BaAu2HfTe4 (I222)

This crystal was derived from BaAg2HfSe4 (I222) by replacing Ag by Au, then replacing Se by Te.

Structure relaxed by HSE06 in the program VASP. Also run on that structure: SCAN (VASP). Relaxed separately: r2SCAN (VASP) and the machine-learned potential PET-OMAD-S.

Computing times, on virtual CPUs of a shared AMD EPYC server
Method | k-points | One run
HSE06 (VASP) | 3×3×3 | 10 min on 16 CPUs
r2SCAN (VASP) | 5×5×5 | 5.2 min on 2 CPUs
SCAN (VASP) | 5×5×5 | 8.8 min on 2 CPUs
MS0 (VASP) | 5×5×5 | 7 min on 2 CPUs
B1WC (VASP) | 3×3×3 | 5.4 min on 16 CPUs
PET-OMAD-S | n/a | under 1 s on 1 CPU
One run is the wall time to compute the 8-atom cell from scratch, at fixed geometry with those k-points, plus any analysis of its bands, orbitals and charges, which differs between methods. Semilocal runs correct the energies, forces and stresses of HSE06 (VASP) for a coarse k-mesh, and a single run's time leaves them out.

A machine-learned potential finds that this structure, once disturbed, distorts and gains at least 12 meV per atom. Spin-orbit coupling is left out of the properties listed below, though the crystal holds Te. The HSE06 k-mesh is coarse, which can put its gap about 0.05 eV off.

data_BaAu2HfTe4
_symmetry_space_group_name_H-M 'I222'
_symmetry_Int_Tables_number 23
_cell_length_a 6.954
_cell_length_b 8.953
_cell_length_c 9.038
_cell_angle_alpha 90
_cell_angle_beta 90
_cell_angle_gamma 90
loop_
_atom_site_label
_atom_site_fract_x
_atom_site_fract_y
_atom_site_fract_z
Te1 0.2905 0.1848 0.3194
Au1 0 0 0.3425
Ba1 0.5 0 0
Hf1 0 0.5 0

Ba has 8 Te at 3.63 to 3.83 Å; Hf has 4 Te at 2.74 Å.

Property | Method and value
Band gap (eV) | HSE06 gives 1.80, r2SCAN gives 1.40, SCAN gives 1.38
Formation energy (eV/atom) | HSE06 gives −0.832, r2SCAN gives −0.832, PET-OMAD-S gives −0.613
Volume per atom (Å³) | HSE06 gives 35.17, r2SCAN gives 35.14, PET-OMAD-S gives 32.44
Harmonic-mean electron mass (m_e) | r2SCAN gives 0.684
Harmonic-mean hole mass (m_e) | r2SCAN gives 0.49

In HSE06 the gap is indirect. PBEsol in the program GPAW disagrees on the band gap, giving 0.83 eV.

At 0 K, PET-OMAD-S finds a vibration that is very soft or unstable.